Relaxed structures: Bi2Ir2O7

In Bi2Ir2O7, every Bi atom was replaced by P, As or Sb. Each began in the structure of Bi2Ir2O7, and the atoms and the lattice relaxed within its symmetry.

Bi2Ir2O7 (Fd-3m), relaxed in PBEsol (VASP):
{"group": "Fd-3m", "origin": 2, "cell": {"a": 10.32}, "sites": [["Bi", "16c", 0, 0, 0], ["Ir", "16d", 0, 0, 0.5], ["O", "8a", 0.125, 0.125, 0.125], ["O", "48f", 0.081, 0.375, 0.875]]}

Bi2Ir2O7 (Fd-3m), relaxed in LDA (GPAW):
{"group": "Fd-3m", "origin": 2, "cell": {"a": 10.196}, "sites": [["Bi", "16c", 0, 0, 0], ["Ir", "16d", 0, 0, 0.5], ["O", "8a", 0.125, 0.125, 0.125], ["O", "48f", 0.0798, 0.375, 0.875]]}

Bi2Ir2O7 (Fd-3m), relaxed in MS1 (VASP):
{"group": "Fd-3m", "origin": 2, "cell": {"a": 10.364}, "sites": [["Bi", "16c", 0, 0, 0], ["Ir", "16d", 0, 0, 0.5], ["O", "8a", 0.125, 0.125, 0.125], ["O", "48f", 0.0804, 0.375, 0.875]]}

P2Ir2O7 (Fd-3m), unstable to distortion according to a learned potential, relaxed in PBEsol (VASP):
{"group": "Fd-3m", "origin": 2, "cell": {"a": 9.718}, "sites": [["Ir", "16d", 0, 0, 0.5], ["O", "8a", 0.125, 0.125, 0.125], ["O", "48f", 0.0969, 0.375, 0.875], ["P", "16c", 0, 0, 0]]}

As2Ir2O7 (Fd-3m), unstable to distortion according to a learned potential, relaxed in PBEsol (VASP):
{"group": "Fd-3m", "origin": 2, "cell": {"a": 9.887}, "sites": [["As", "16c", 0, 0, 0], ["Ir", "16d", 0, 0, 0.5], ["O", "8a", 0.125, 0.125, 0.125], ["O", "48f", 0.0913, 0.375, 0.875]]}

As2Ir2O7 (Fd-3m), unstable to distortion according to a learned potential, relaxed in LDA (GPAW):
{"group": "Fd-3m", "origin": 2, "cell": {"a": 9.777}, "sites": [["As", "16c", 0, 0, 0], ["Ir", "16d", 0, 0, 0.5], ["O", "8a", 0.125, 0.125, 0.125], ["O", "48f", 0.0892, 0.375, 0.875]]}

As2Ir2O7 (Fd-3m), unstable to distortion according to a learned potential, relaxed in MS1 (VASP):
{"group": "Fd-3m", "origin": 2, "cell": {"a": 9.928}, "sites": [["As", "16c", 0, 0, 0], ["Ir", "16d", 0, 0, 0.5], ["O", "8a", 0.125, 0.125, 0.125], ["O", "48f", 0.0902, 0.375, 0.875]]}

Sb2Ir2O7 (Fd-3m), relaxed in r2SCAN (VASP):
{"group": "Fd-3m", "origin": 2, "cell": {"a": 10.174}, "sites": [["Ir", "16d", 0, 0, 0.5], ["O", "8a", 0.125, 0.125, 0.125], ["O", "48f", 0.0881, 0.375, 0.875], ["Sb", "16c", 0, 0, 0]]}

Sb2Ir2O7 (Fd-3m), relaxed in PBEsol (VASP):
{"group": "Fd-3m", "origin": 2, "cell": {"a": 10.15}, "sites": [["Ir", "16d", 0, 0, 0.5], ["O", "8a", 0.125, 0.125, 0.125], ["O", "48f", 0.0866, 0.375, 0.875], ["Sb", "16c", 0, 0, 0]]}
